Tetragonal CrMnPt4Al2 from first principles

This crystal was built from CrMnRh4Al2 (P4/mmm) by replacing Rh by Pt.

Method
We optimised the atoms and lattice with plane-wave PBEsol in VASP, keeping the symmetry. For comparison we relaxed it with the hybrid HSE06 (our DFT code).

Computing times, on virtual CPUs of a shared AMD EPYC server
Method | k-points | One run
PBEsol (VASP) | 9×9×7 | not given
OFR2 (VASP) | 9×9×7 | not given
r2SCAN (our DFT code) | 9×9×7 | 57 s on 1 CPU
HSE06 (our DFT code) | 7×7×6 | 43 s on 8 CPUs
PBEsol+DMFT (w2dynamics) | 10×10×6 | not given
One run is the wall time to compute the 8-atom cell from scratch, at fixed geometry with those k-points, plus any analysis of its bands, orbitals and charges, which differs between methods. DMFT's k-points and times are for primitive cells, which can have fewer atoms, and one run covers its bands and all the iterations of its loop.

The cell's proportions changed by 27% as it relaxed. The formation energy's elemental references include antiferromagnetic fcc Mn. The anisotropy is the energy with the spins across an axis, as a mean over such directions, less that with them along it. Here that axis is the crystal's main axis of symmetry. It is the spin-orbit part alone, with no dipolar or shape energy, for a perfectly ordered crystal at 0 K, from the magnetic force theorem on a finer k-mesh than the one listed (in the first method, 16×16×9). In tests on 17 metals, PBEsol gave the measured sign for 16, but came within a factor of two for only 10. HSE06 tends to make a metal's bands too wide and its moments too large, so a GGA is often nearer to measurement. Bulk CrMnPt4Al2 was computed with parallel spins. At its relaxed geometry under PBEsol, the lower of two antiparallel starts ends about 55 meV per magnetic atom lower, so the moment, gap and stability given are not the ground state's.

Properties
Method | Formation energy (eV/atom) | Spin moment per atom (μB) | Volume per atom (Å³) | Magnetocrystalline anisotropy (positive for an easy axis), in meV/atom
PBEsol | −0.626 | 0.93 | 14.18 | −0.151
HSE06 | −0.925 | 1.11 | 14.68 | n/a

It has no band gap in PBEsol, and the states at the Fermi level are mainly Cr d and Pt d. It has none in HSE06 either. In our DFT code, PBEsol gives a magnetocrystalline anisotropy (positive for an easy axis) of −0.233 meV/atom. r2SCAN in our DFT code disagrees on the magnetocrystalline anisotropy (positive for an easy axis), giving 0.028 meV/atom. Dynamical mean-field theory (PBEsol+DMFT in w2dynamics; U = 4.5 eV and J = 0.7 eV on Cr d; U = 6 eV and J = 0.76 eV on Mn d) describes the paramagnet at 600 K. Such results depend on U and J. The paramagnet is a bad metal, in which d electrons of Cr and Mn scatter too strongly to form quasiparticles, so it has no mass enhancement. It has unscreened d moments of up to 3.8 μB.

Stability
At 0 K, PBEsol in our DFT code finds no imaginary vibration at the zone centre.

Structure
The crystal is tetragonal (P4/mmm). Its primitive cell in POSCAR format:
CrMnPt4Al2
1.0
3.9748 0 0
0 3.9748 0
0 0 7.179
Al Cr Mn Pt
2 1 1 4
Direct
0 0 0.5
0.5 0.5 0
0 0 0
0.5 0.5 0.5
0 0.5 0.2505
0 0.5 0.7495
0.5 0 0.2505
0.5 0 0.7495